Hexagonal Sr2Au2PAs from first principles

The starting structure is a calculated one from the Open Quantum Materials Database.

r2SCAN: meta-GGA DFT (VASP), gave the structure
PBEsol: plane-wave DFT (VASP), relaxed for itself
MACE-MPA-0: machine-learned potential, relaxed for itself

Computing times, on virtual CPUs of a shared Intel Xeon server
Method | k-points | One run
r2SCAN (VASP) | 7×7×3 | not given
r2SCAN (GPAW) | 7×7×3 | 3.9 min on 2 CPUs
PBEsol (VASP) | 7×7×3 | not given
rSCAN (GPAW) | 7×7×3 | 1.8 min on 2 CPUs
MACE-MPA-0 | n/a | under 1 s on 1 CPU
One run is the wall time to compute the 6-atom cell from scratch, at fixed geometry with those k-points, plus any analysis of its bands, orbitals and charges, which differs between methods.

The formation energy's elemental references include orthorhombic P.

data_Sr2Au2PAs
_symmetry_space_group_name_H-M 'P-6m2'
_symmetry_Int_Tables_number 187
_cell_length_a 4.419
_cell_length_b 4.419
_cell_length_c 8.518
_cell_angle_alpha 90
_cell_angle_beta 90
_cell_angle_gamma 120
loop_
_atom_site_label
_atom_site_fract_x
_atom_site_fract_y
_atom_site_fract_z
P1 0.6667 0.3333 0
As1 0.3333 0.6667 0.5
Sr1 0 0 0.2457
Au1 0.3333 0.6667 0
Au2 0.6667 0.3333 0.5

Formation energy (eV/atom): r2SCAN gives −1.055, PBEsol gives −0.933, MACE-MPA-0 gives −0.921
Volume per atom (Å³): r2SCAN gives 24.01, PBEsol gives 23.32, MACE-MPA-0 gives 24.37
Bulk modulus (GPa): PBEsol gives 68, MACE-MPA-0 gives 56
Shear modulus (GPa): PBEsol gives 40, MACE-MPA-0 gives 32

It has no band gap in r2SCAN. GAM in the program VASP disagrees on the formation energy, giving −0.545 eV/atom. The hybrid r2SCAN0 in the program VASP has no result, as it failed a test of convergence. The hybrid HSE06 in the program VASP has no result, as it failed a test of convergence.

At 0 K, PBEsol finds no imaginary vibration at the zone centre.